Relaxed structures: Al4AsSb2P

One point defect at a time was put into Al4AsSb2P: P vacancy; As-on-P antisite. The perfect cell has 32 atoms. Its lattice was held, and the atoms relaxed.

A neutral P vacancy in Al4AsSb2P (Pm), 32-atom cell, relaxed in r2SCAN (VASP):
31
Lattice="0 8.33 -0.0172 8.3099 -4.1528 -5.8694 -8.3099 -4.1528 -5.8694" pbc="T T T"
Sb 2.077 -6.406 -10.228
Al -0.02 -1.698 -9.137
Al -4.198 2.033 -8.706
Al -0.031 2.138 -8.721
Al 4.186 2.138 -8.721
Sb 0.027 -3.899 -7.485
Sb 4.128 -3.899 -7.485
As -4.099 -0.056 -7.399
As -0.018 0.121 -7.338
As 4.173 0.121 -7.338
Sb -4.333 -4.214 -7.127
Al -6.232 -0.522 -6.312
Al -2.048 0.157 -5.88
Al 2.077 0.19 -5.935
Al 6.203 0.157 -5.88
Al -2.026 4.083 -5.855
Al 2.077 4.1 -5.859
Al 6.181 4.083 -5.855
Al -6.232 3.443 -5.016
Sb -2.042 -2.044 -4.396
Sb 2.077 -2.027 -4.438
Sb 6.197 -2.044 -4.396
P -1.987 2.128 -4.447
P 2.077 2.126 -4.448
P 6.142 2.128 -4.447
Al -4.135 2.455 -3.268
Al 0.04 2.051 -3.054
Al 4.115 2.051 -3.054
Al 0.043 6.186 -2.837
As -0.056 4.096 -1.529
Sb 0.178 -0.061 -1.258

A neutral P vacancy in Al4AsSb2P (Pm), 32-atom cell, relaxed in PBE (VASP):
31
Lattice="0 8.3945 -0.0153 8.3775 -4.1865 -5.9153 -8.3775 -4.1865 -5.9153" pbc="T T T"
Sb 2.094 -6.493 -10.307
Al -0.017 -1.7 -9.239
Al -4.234 2.064 -8.765
Al -0.03 2.152 -8.78
Al 4.219 2.152 -8.78
Sb 0.023 -3.917 -7.551
Sb 4.165 -3.917 -7.551
As -4.126 -0.057 -7.464
As -0.021 0.114 -7.391
As 4.21 0.114 -7.391
Sb -4.403 -4.225 -7.168
Al -6.283 -0.565 -6.381
Al 2.094 0.198 -5.981
Al -2.064 0.163 -5.918
Al 6.253 0.163 -5.918
Al -2.051 4.105 -5.906
Al 2.094 4.125 -5.91
Al 6.24 4.105 -5.906
Al -6.283 3.405 -4.966
Sb 2.094 -2.041 -4.475
P -2.001 2.146 -4.481
P 2.094 2.147 -4.486
P 6.19 2.146 -4.481
Sb -2.059 -2.063 -4.428
Sb 6.248 -2.063 -4.428
Al -4.172 2.487 -3.324
Al 0.041 2.067 -3.089
Al 4.148 2.067 -3.089
Al 0.046 6.251 -2.849
As -0.063 4.13 -1.549
Sb 0.214 -0.039 -1.253

A neutral As-on-P antisite in Al4AsSb2P (Pm), 32-atom cell, relaxed in r2SCAN (VASP):
32
Lattice="0 8.33 -0.0172 8.3099 -4.1528 -5.8694 -8.3099 -4.1528 -5.8694" pbc="T T T"
P -2.081 -2.065 -10.278
As 2.077 -2.068 -10.273
Al -0.051 -1.977 -8.884
Al -4.155 2.003 -8.754
Al -0.004 2.005 -8.749
Al 4.159 2.005 -8.749
Sb -4.145 -4.124 -7.363
As -4.148 -0.004 -7.358
Sb -0.009 -4.139 -7.331
Sb 4.163 -4.139 -7.331
As -0.009 0.016 -7.326
As 4.164 0.016 -7.326
Al -6.232 0.098 -5.956
Al -2.086 0.144 -5.91
Al 2.077 0.142 -5.912
Al 6.241 0.144 -5.91
Al -2.087 4.035 -5.786
Al 2.077 4.039 -5.791
Al 6.242 4.035 -5.786
Al -6.232 4.084 -5.831
Sb -6.232 -2.056 -4.415
Sb -2.079 -2.059 -4.421
Sb 2.077 -2.059 -4.422
Sb 6.234 -2.059 -4.421
P -2.074 2.087 -4.409
P 2.077 2.088 -4.414
Al -0.002 2.173 -3.073
Al 4.157 2.173 -3.073
Al -4.104 2.176 -3.015
Al 0 6.156 -2.884
Sb -0.01 0.029 -1.493
As -0.007 4.149 -1.488

A neutral As-on-P antisite in Al4AsSb2P (Pm), 32-atom cell, relaxed in PBE (VASP):
32
Lattice="0 8.3945 -0.0153 8.3775 -4.1865 -5.9153 -8.3775 -4.1865 -5.9153" pbc="T T T"
P -2.099 -2.084 -10.357
As 2.094 -2.086 -10.352
Al -0.057 -1.996 -8.953
Al -4.189 2.019 -8.822
Al -0.004 2.021 -8.817
Al 4.193 2.021 -8.817
Sb -4.178 -4.157 -7.421
Sb -0.009 -4.175 -7.386
Sb 4.198 -4.175 -7.386
As -4.18 -0.007 -7.416
As -0.01 0.015 -7.38
As 4.199 0.015 -7.38
Al -6.283 0.096 -6.002
Al -2.103 0.146 -5.951
Al 2.094 0.145 -5.953
Al 6.292 0.146 -5.951
Al -6.283 4.118 -5.877
Al -2.105 4.063 -5.828
Al 2.094 4.067 -5.833
Al 6.293 4.063 -5.828
Sb -2.095 -2.077 -4.456
Sb 2.094 -2.077 -4.456
Sb 6.284 -2.077 -4.456
Sb -6.283 -2.073 -4.448
P -2.09 2.102 -4.442
P 2.094 2.103 -4.447
Al -0.002 2.186 -3.101
Al 4.191 2.186 -3.101
Al -4.132 2.19 -3.037
Al 0.001 6.206 -2.906
Sb -0.011 0.029 -1.505
As -0.008 4.179 -1.5
